Relaxed structures: ScAlN2

Films of ScAlN2 with (11-20) faces were cut to different thicknesses. Each has the bulk's composition, and bare surfaces. The in-plane lattice was held at the bulk's, and all atoms relaxed.

The (11-20) surface of ScAlN2 (P3m1), 5.0 Å film, relaxed in PBEsol (VASP):
12
Lattice="5.1178 0 0 0 5.7626 0 0 0 16.327" pbc="T T F"
Sc 2.618 2.91 6.426
N 3.241 4.813 6.443
N 0.602 2.947 6.639
Al 5.012 4.616 6.795
N 0.458 0.046 8.164
Sc 2.625 0.006 8.164
Al 0.022 1.962 8.164
N 3.223 1.991 8.164
Al 5.012 4.616 9.532
N 0.602 2.947 9.688
Sc 2.618 2.91 9.901
N 3.241 4.813 9.884

The (11-20) surface of ScAlN2 (P3m1), 6.7 Å film, relaxed in PBEsol (VASP):
16
Lattice="5.1178 0 0 0 5.7626 0 0 0 17.9905" pbc="T T F"
Sc 2.62 2.905 6.382
N 3.254 4.793 6.458
N 0.629 2.959 6.69
Al 5.002 4.599 6.907
Sc 2.618 0.01 8.133
Al 0.003 1.934 8.123
N 3.224 1.97 8.086
N 0.461 0.039 8.209
N 0.461 2.92 9.781
Sc 2.618 2.891 9.858
Al 0.003 4.815 9.868
N 3.224 4.852 9.904
Al 5.002 1.718 11.083
N 0.629 0.078 11.3
N 3.254 1.911 11.533
Sc 2.62 0.023 11.608

The (11-20) surface of ScAlN2 (P3m1), 8.3 Å film, relaxed in PBEsol (VASP):
20
Lattice="5.1178 0 0 0 5.7626 0 0 0 19.654" pbc="T T F"
Sc 2.623 2.895 6.376
N 3.274 4.784 6.415
N 0.649 2.955 6.739
Al 5.009 4.591 6.911
Sc 2.612 0.006 8.078
N 3.226 1.96 8.079
N 0.463 0.037 8.224
Al 0.003 1.94 8.189
N 0.447 2.897 9.827
Sc 2.622 2.89 9.827
N 3.2 4.846 9.827
Al 5.095 4.815 9.827
N 0.463 0.037 11.43
Al 0.003 1.94 11.465
Sc 2.612 0.006 11.576
N 3.226 1.96 11.575
Al 5.009 4.591 12.743
N 0.649 2.955 12.915
N 3.274 4.784 13.239
Sc 2.623 2.895 13.278

The (11-20) surface of ScAlN2 (P3m1), 10.0 Å film, relaxed in PBEsol (VASP):
24
Lattice="5.1178 0 0 0 5.7626 0 0 0 21.3175" pbc="T T F"
Sc 2.633 2.892 6.361
N 3.29 4.776 6.416
N 0.672 2.958 6.769
Al 5.016 4.585 6.944
Sc 2.613 0.001 8.07
N 3.243 1.949 8.053
Al 0.009 1.929 8.199
N 0.468 0.033 8.254
N 0.446 2.902 9.848
Sc 2.609 2.893 9.775
N 3.191 4.84 9.818
Al 5.086 4.818 9.885
Al 5.086 1.936 11.433
N 0.446 0.021 11.47
Sc 2.609 0.012 11.542
N 3.191 1.958 11.5
N 0.468 2.914 13.063
Al 0.009 4.81 13.118
Sc 2.613 2.882 13.247
N 3.243 4.83 13.265
Al 5.016 1.704 14.374
N 0.672 0.077 14.549
N 3.29 1.894 14.902
Sc 2.633 0.011 14.956
